Relaxed structures: Ba3Y2O6

Films of Ba3Y2O6 with (101) faces were cut to different thicknesses. Each has the bulk's composition, and bare surfaces. Indices refer to the conventional cell of the ordered crystal (I4/mmm). The in-plane lattice was held at the bulk's, and all atoms relaxed.

Ba3Y2O6 (I4/mmm), relaxed in r2SCAN (VASP):
{"group": "I4/mmm", "cell": {"a": 4.374, "c": 21.471}, "sites": [["Ba", "2a", 0, 0, 0], ["Ba", "4e", 0, 0, 0.1828], ["O", "4e", 0, 0, 0.3001], ["O", "8g", 0, 0.5, 0.0825], ["Y", "4e", 0, 0, 0.3988]]}

The (101) surface of Ba3Y2O6 (I4/mmm), 4.3 Å film, relaxed in r2SCAN (VASP):
11
Lattice="4.3736 0 0 -2.1868 10.956 0 0 0 16.5539" pbc="T T F"
O 0 1.239 6.457
Y 2.187 1.654 6.663
O 2.187 3.632 7.468
Ba 2.187 6.15 7.689
O 0 8.354 7.97
Ba 2.187 10.077 8.277
O 2.187 0.844 8.584
Ba 0 3.047 8.864
O 0 5.566 9.085
Y 0 7.543 9.891
O 2.187 7.958 10.097

The (101) surface of Ba3Y2O6 (I4/mmm), 4.3 Å film, relaxed in PBEsol (Quantum ESPRESSO):
11
Lattice="4.3458 0 0 -2.1729 10.8866 0 0 0 16.5539" pbc="T T F"
O 0 1.221 6.474
Y 2.173 1.64 6.673
O 2.173 3.605 7.474
Ba 2.173 6.122 7.7
O 0 8.3 7.969
Ba 2.173 10.013 8.277
O 2.173 0.84 8.585
Ba 0 3.017 8.854
O 0 5.534 9.08
Y 0 7.499 9.881
O 2.173 7.919 10.079

The (101) surface of Ba3Y2O6 (I4/mmm), 8.5 Å film, relaxed in r2SCAN (VASP):
22
Lattice="4.3736 0 0 -2.1868 10.956 0 0 0 20.8068" pbc="T T F"
O 0 1.324 6.428
Y 2.187 1.777 6.665
O 2.187 3.686 7.56
Ba 2.187 6.253 7.766
O 0 7.965 7.883
Ba 2.187 10.055 8.12
O 2.187 0.614 8.459
Ba 0 3.071 9.083
O 0 5.51 9.749
Y 0 7.6 10.057
O 2.187 8 10.147
O 0 0.319 10.66
Y 2.187 0.719 10.749
O 2.187 2.809 11.058
Ba 2.187 5.247 11.724
O 0 7.705 12.348
Ba 2.187 9.219 12.687
O 2.187 0.353 12.924
Ba 0 2.065 13.041
O 0 4.632 13.246
Y 0 6.541 14.142
O 2.187 6.994 14.379

The (101) surface of Ba3Y2O6 (I4/mmm), 8.5 Å film, relaxed in PBEsol (Quantum ESPRESSO):
22
Lattice="4.3458 0 0 -2.1729 10.8866 0 0 0 20.8068" pbc="T T F"
O 0 1.308 6.456
Y 2.173 1.766 6.686
O 2.173 3.658 7.588
Ba 2.173 6.217 7.796
O 0 7.917 7.899
Ba 2.173 9.996 8.135
O 2.173 0.612 8.467
Ba 0 3.039 9.088
O 0 5.479 9.746
Y 0 7.556 10.06
O 2.173 7.955 10.156
O 0 0.311 10.651
Y 2.173 0.71 10.747
O 2.173 2.787 11.06
Ba 2.173 5.226 11.718
O 0 7.654 12.339
Ba 2.173 9.156 12.671
O 2.173 0.349 12.908
Ba 0 2.048 13.01
O 0 4.608 13.219
Y 0 6.5 14.121
O 2.173 6.958 14.351

The (101) surface of Ba3Y2O6 (I4/mmm), 12.8 Å film, relaxed in r2SCAN (VASP):
33
Lattice="4.3736 0 0 -2.1868 10.956 0 0 0 25.0596" pbc="T T F"
O 0 1.282 6.449
Y 2.187 1.73 6.702
O 2.187 3.614 7.633
Ba 2.187 6.216 7.658
O 0 7.693 7.789
Ba 2.187 10.033 8.145
O 2.187 0.529 8.475
Ba 0 3.04 9.151
O 0 5.377 9.987
Y 0 7.483 10.019
O 2.187 7.897 9.998
O 0 0.319 10.58
Y 2.187 0.72 10.766
O 2.187 2.785 11.256
Ba 2.187 5.284 11.803
O 0 7.555 12.268
Ba 2.187 9.198 12.53
O 0 10.84 12.792
Ba 0 2.155 13.257
O 0 4.654 13.803
Y 0 6.719 14.293
O 2.187 7.12 14.479
Y 0 10.913 15.041
O 2.187 2.062 15.072
O 2.187 10.498 15.061
Ba 2.187 4.399 15.909
O 0 6.91 16.585
Ba 2.187 8.363 16.914
O 0 10.703 17.27
Ba 0 1.223 17.402
O 0 3.825 17.426
Y 0 5.709 18.358
O 2.187 6.157 18.611

The (101) surface of Ba3Y2O6 (I4/mmm), 12.8 Å film, relaxed in PBEsol (Quantum ESPRESSO):
33
Lattice="4.3458 0 0 -2.1729 10.8866 0 0 0 25.0596" pbc="T T F"
O 0 1.265 6.493
Y 2.173 1.717 6.741
O 2.173 3.584 7.68
Ba 2.173 6.177 7.703
O 0 7.64 7.82
Ba 2.173 9.971 8.174
O 2.173 0.524 8.499
Ba 0 3.009 9.175
O 0 5.347 10.012
Y 0 7.44 10.036
O 2.173 7.849 10.019
O 0 0.311 10.586
Y 2.173 0.715 10.776
O 2.173 2.766 11.27
Ba 2.173 5.261 11.809
O 0 7.511 12.274
Ba 2.173 9.139 12.53
O 0 10.768 12.786
Ba 0 2.131 13.25
O 0 4.626 13.79
Y 0 6.677 14.283
O 2.173 7.081 14.473
O 2.173 2.045 15.048
O 2.173 10.429 15.041
Y 0 10.838 15.023
Ba 2.173 4.383 15.885
O 0 6.868 16.56
Ba 2.173 8.308 16.886
O 0 10.639 17.24
Ba 0 1.215 17.357
O 0 3.808 17.38
Y 0 5.675 18.319
O 2.173 6.127 18.567
